Relaxed structures: Sn2SiGeSe8

In a sheet of Sn2SiGeSe8, a fraction x of the Se atoms was replaced by S. Every composition used one cell of 12 atoms with 8 of these sites, and the atoms and the in-plane lattice relaxed.

A sheet of Sn2SiGeSe6S2, relaxed in PBE (VASP):
12
Lattice="0 -7.3602 0 6.3902 3.6801 0 0 0 16.0958" pbc="T T F"
Se 2.247 -3.759 6.525
Se 2.247 0.079 6.525
Se 5.17 1.84 6.49
S 5.21 -1.84 6.644
Sn 0 -3.68 8.048
Ge 3.195 -1.84 8.048
Sn 0 0 8.048
Si 3.195 1.84 8.048
S 1.18 -1.84 9.451
Se 1.221 -5.52 9.606
Se 4.143 -3.759 9.571
Se 4.143 0.079 9.571

A sheet of Sn2SiGeSe4S4, relaxed in PBE (VASP):
12
Lattice="0 -7.2932 0 6.2874 3.6466 0 0 0 16.0543" pbc="T T F"
Se 2.212 -3.701 6.485
Se 2.212 0.054 6.485
S 5.135 -1.823 6.608
S 5.038 1.823 6.647
Sn 0 -3.647 8.027
Ge 3.144 -1.823 8.027
Sn 0 0 8.027
Si 3.144 1.823 8.027
S 1.25 -5.47 9.407
S 1.153 -1.823 9.446
Se 4.075 -3.701 9.569
Se 4.075 0.054 9.569

A sheet of Sn2SiGeSe2S6, relaxed in PBE (VASP):
12
Lattice="-0.0133 -7.173 0 6.2306 3.5981 0 0 0 16.0128" pbc="T T F"
Se 2.168 0.043 6.44
S 2.207 -3.668 6.639
S 5.079 -1.783 6.569
S 5.004 1.812 6.604
Sn -0.007 -3.586 8.006
Ge 3.109 -1.787 8.006
Sn 0 0 8.006
Si 3.115 1.799 8.006
S 1.214 -5.387 9.409
S 1.138 -1.792 9.443
S 4.011 0.093 9.374
Se 4.049 -3.618 9.573

A sheet of Sn2SiGeS8, relaxed in PBE (VASP):
12
Lattice="0 -7.0696 0 6.1499 3.5348 0 0 0 15.9713" pbc="T T F"
S 5.013 -1.767 6.531
S 2.162 -3.607 6.593
S 2.162 0.072 6.593
S 4.954 1.767 6.56
Sn 0 -3.535 7.986
Ge 3.075 -1.767 7.986
Sn 0 0 7.986
Si 3.075 1.767 7.986
S 1.196 -5.302 9.411
S 3.988 -3.607 9.379
S 1.137 -1.767 9.44
S 3.988 0.072 9.379
